Relaxed structures: CsZn2BO3Cl2

In CsZn2BO3Cl2, a fraction x of the Zn atoms was replaced by Cd. Every composition used one cell of 9 atoms with 2 of these sites, and the atoms and the lattice relaxed.

CsZn2BO3Cl2 (R32), relaxed in MS1 (VASP):
{"group": "R32", "cell": {"a": 5.017, "c": 29.162}, "sites": [["B", "3b", 0, 0, 0.5], ["Cl", "6c", 0, 0, 0.269], ["Cs", "3a", 0, 0, 0], ["O", "9e", 0, 0.275, 0.5], ["Zn", "6c", 0, 0, 0.1912]]}

CsZn2BO3Cl2 (R32), relaxed in LDA (CP2K):
{"group": "R32", "cell": {"a": 4.963, "c": 27.486}, "sites": [["B", "3b", 0, 0, 0.5], ["Cl", "6c", 0, 0, 0.2723], ["Cs", "3a", 0, 0, 0], ["O", "9e", 0, 0.2768, 0.5], ["Zn", "6c", 0, 0, 0.1913]]}

CsZnCdBO3Cl2 (R3), relaxed in r2SCAN (our DFT code):
{"group": "R3", "cell": {"a": 5.138, "c": 29.505}, "sites": [["B", "3a", 0, 0, 0.4972], ["Cd", "3a", 0, 0, 0.1929], ["Cl", "3a", 0, 0, 0.2764], ["Cl", "3a", 0, 0, 0.7299], ["Cs", "3a", 0, 0, 0.0036], ["O", "9b", 0.0303, 0.2816, 0.4979], ["Zn", "3a", 0, 0, 0.8065]]}

CsZnCdBO3Cl2 (R3), relaxed in PBEsol (VASP):
{"group": "R3", "cell": {"a": 5.146, "c": 28.835}, "sites": [["B", "3a", 0, 0, 0.503], ["Cd", "3a", 0, 0, 0.8063], ["Cl", "3a", 0, 0, 0.272], ["Cl", "3a", 0, 0, 0.7215], ["Cs", "3a", 0, 0, 0.9962], ["O", "9b", 0.0804, 0.385, 0.169], ["Zn", "3a", 0, 0, 0.1941]]}

CsZnCdBO3Cl2 (R3), relaxed in MS1 (VASP):
{"group": "R3", "cell": {"a": 5.17, "c": 29.781}, "sites": [["B", "3a", 0, 0, 0.497], ["Cd", "3a", 0, 0, 0.1933], ["Cl", "3a", 0, 0, 0.2763], ["Cl", "3a", 0, 0, 0.7302], ["Cs", "3a", 0, 0, 0.0038], ["O", "9b", 0.0292, 0.2803, 0.4977], ["Zn", "3a", 0, 0, 0.8064]]}

CsZnCdBO3Cl2 (R3), relaxed in r2SCAN+D3(BJ) (our DFT code):
{"group": "R3", "cell": {"a": 5.13, "c": 29.139}, "sites": [["B", "3a", 0, 0, 0.5028], ["Cd", "3a", 0, 0, 0.8069], ["Cl", "3a", 0, 0, 0.271], ["Cl", "3a", 0, 0, 0.7227], ["Cs", "3a", 0, 0, 0.9965], ["O", "9b", 0.082, 0.3848, 0.1688], ["Zn", "3a", 0, 0, 0.1937]]}

CsZnCdBO3Cl2 (R3), relaxed in LDA (CP2K):
{"group": "R3", "cell": {"a": 5.11, "c": 27.968}, "sites": [["B", "3a", 0, 0, 0.497], ["Cd", "3a", 0, 0, 0.194], ["Cl", "3a", 0, 0, 0.2809], ["Cl", "3a", 0, 0, 0.7258], ["Cs", "3a", 0, 0, 0.0037], ["O", "9b", 0.0311, 0.2831, 0.4978], ["Zn", "3a", 0, 0, 0.8054]]}

CsCd2BO3Cl2 (R32), relaxed in r2SCAN (our DFT code):
{"group": "R32", "cell": {"a": 5.287, "c": 30.128}, "sites": [["B", "3b", 0, 0, 0.5], ["Cd", "6c", 0, 0, 0.1962], ["Cl", "6c", 0, 0, 0.2778], ["Cs", "3a", 0, 0, 0], ["O", "9e", 0, 0.2603, 0.5]]}

CsCd2BO3Cl2 (R32), relaxed in MS1 (VASP):
{"group": "R32", "cell": {"a": 5.321, "c": 30.47}, "sites": [["B", "3b", 0, 0, 0.5], ["Cd", "6c", 0, 0, 0.1962], ["Cl", "6c", 0, 0, 0.2774], ["Cs", "3a", 0, 0, 0], ["O", "9e", 0, 0.2594, 0.5]]}

CsCd2BO3Cl2 (R32), relaxed in r2SCAN+D3(BJ) (our DFT code):
{"group": "R32", "cell": {"a": 5.278, "c": 29.712}, "sites": [["B", "3b", 0, 0, 0.5], ["Cd", "6c", 0, 0, 0.1965], ["Cl", "6c", 0, 0, 0.279], ["Cs", "3a", 0, 0, 0], ["O", "9e", 0, 0.2605, 0.5]]}

CsCd2BO3Cl2 (R32), relaxed in LDA (CP2K):
{"group": "R32", "cell": {"a": 5.261, "c": 28.399}, "sites": [["B", "3b", 0, 0, 0.5], ["Cd", "6c", 0, 0, 0.1973], ["Cl", "6c", 0, 0, 0.2828], ["Cs", "3a", 0, 0, 0], ["O", "9e", 0, 0.2612, 0.5]]}
